Relaxed structures: Na2CN2

Biaxial strain was applied to Na2CN2 in the (001) plane. Positive strain is tensile. The atoms and the rest of the lattice relaxed, so that the only stress is the imposed one.

Na2CN2 (C2/m), relaxed in HSE06 (VASP):
{"group": "C2/m", "cell": {"a": 5.02, "b": 4.989, "c": 5.617, "beta": 110.94}, "sites": [["C", "2a", 0, 0, 0], ["N", "4i", 0.148, 0, 0.2284], ["Na", "4i", 0.1721, 0.5, 0.313]]}

Na2CN2 (C2/m), relaxed in r2SCAN (VASP):
{"group": "C2/m", "cell": {"a": 5.014, "b": 4.945, "c": 5.398, "beta": 108.63}, "sites": [["C", "2a", 0, 0, 0], ["N", "4i", 0.1655, 0, 0.2258], ["Na", "4i", 0.1781, 0.5, 0.3048]]}

Na2CN2 (C2/m), -1% biaxial strain in the (001) plane, relaxed in HSE06 (VASP):
{"group": "C2/m", "cell": {"a": 4.968, "b": 4.938, "c": 5.681, "beta": 111.56}, "sites": [["C", "2a", 0, 0, 0], ["N", "4i", 0.1416, 0, 0.2291], ["Na", "4i", 0.1699, 0.5, 0.314]]}

Na2CN2 (C2/m), -1% biaxial strain in the (001) plane, relaxed in PBEsol (VASP):
{"group": "C2/m", "cell": {"a": 4.966, "b": 4.9, "c": 5.534, "beta": 109.46}, "sites": [["C", "2a", 0, 0, 0], ["N", "4i", 0.1572, 0, 0.2277], ["Na", "4i", 0.1762, 0.5, 0.3102]]}

Na2CN2 (C2/m), -1% biaxial strain in the (001) plane, relaxed in r2SCAN (VASP):
{"group": "C2/m", "cell": {"a": 4.963, "b": 4.897, "c": 5.464, "beta": 109.0}, "sites": [["C", "2a", 0, 0, 0], ["N", "4i", 0.1601, 0, 0.227], ["Na", "4i", 0.1768, 0.5, 0.3071]]}

Na2CN2 (C2/m), +1% biaxial strain in the (001) plane, relaxed in HSE06 (VASP):
{"group": "C2/m", "cell": {"a": 5.065, "b": 5.038, "c": 5.563, "beta": 110.51}, "sites": [["C", "2a", 0, 0, 0], ["N", "4i", 0.1533, 0, 0.2277], ["Na", "4i", 0.174, 0.5, 0.3119]]}

Na2CN2 (C2/m), +1% biaxial strain in the (001) plane, relaxed in PBEsol (VASP):
{"group": "C2/m", "cell": {"a": 5.067, "b": 4.999, "c": 5.423, "beta": 108.83}, "sites": [["C", "2a", 0, 0, 0], ["N", "4i", 0.1665, 0, 0.2256], ["Na", "4i", 0.1778, 0.5, 0.3073]]}

Na2CN2 (C2/m), +1% biaxial strain in the (001) plane, relaxed in r2SCAN (VASP):
{"group": "C2/m", "cell": {"a": 5.064, "b": 4.995, "c": 5.358, "beta": 108.52}, "sites": [["C", "2a", 0, 0, 0], ["N", "4i", 0.169, 0, 0.2249], ["Na", "4i", 0.1783, 0.5, 0.3036]]}

Na2CN2 (C2/m), +2% biaxial strain in the (001) plane, relaxed in HSE06 (VASP):
{"group": "C2/m", "cell": {"a": 5.113, "b": 5.087, "c": 5.482, "beta": 109.86}, "sites": [["C", "2a", 0, 0, 0], ["N", "4i", 0.1605, 0, 0.226], ["Na", "4i", 0.1755, 0.5, 0.3099]]}

Na2CN2 (C2/m), +2% biaxial strain in the (001) plane, relaxed in PBEsol (VASP):
{"group": "C2/m", "cell": {"a": 5.117, "b": 5.048, "c": 5.362, "beta": 108.52}, "sites": [["C", "2a", 0, 0, 0], ["N", "4i", 0.1714, 0, 0.224], ["Na", "4i", 0.1781, 0.5, 0.3055]]}

Na2CN2 (C2/m), +2% biaxial strain in the (001) plane, relaxed in r2SCAN (VASP):
{"group": "C2/m", "cell": {"a": 5.115, "b": 5.045, "c": 5.307, "beta": 108.29}, "sites": [["C", "2a", 0, 0, 0], ["N", "4i", 0.1728, 0, 0.2234], ["Na", "4i", 0.1783, 0.5, 0.3023]]}

Na2CN2 (C2/m), +2% biaxial strain in the (001) plane, other dimensions held, relaxed in HSE06 (VASP):
{"group": "C2/m", "cell": {"a": 5.116, "b": 5.087, "c": 5.639, "beta": 111.42}, "sites": [["C", "2a", 0, 0, 0], ["N", "4i", 0.148, 0, 0.2283], ["Na", "4i", 0.1716, 0.5, 0.3135]]}

Na2CN2 (C2/m), +2% biaxial strain in the (001) plane, other dimensions held, relaxed in PBEsol (VASP):
{"group": "C2/m", "cell": {"a": 5.117, "b": 5.048, "c": 5.492, "beta": 109.5}, "sites": [["C", "2a", 0, 0, 0], ["N", "4i", 0.1628, 0, 0.2261], ["Na", "4i", 0.1765, 0.5, 0.3088]]}

Na2CN2 (C2/m), +2% biaxial strain in the (001) plane, other dimensions held, relaxed in r2SCAN (VASP):
{"group": "C2/m", "cell": {"a": 5.114, "b": 5.045, "c": 5.411, "beta": 108.99}, "sites": [["C", "2a", 0, 0, 0], ["N", "4i", 0.1668, 0, 0.2248], ["Na", "4i", 0.1781, 0.5, 0.3044]]}
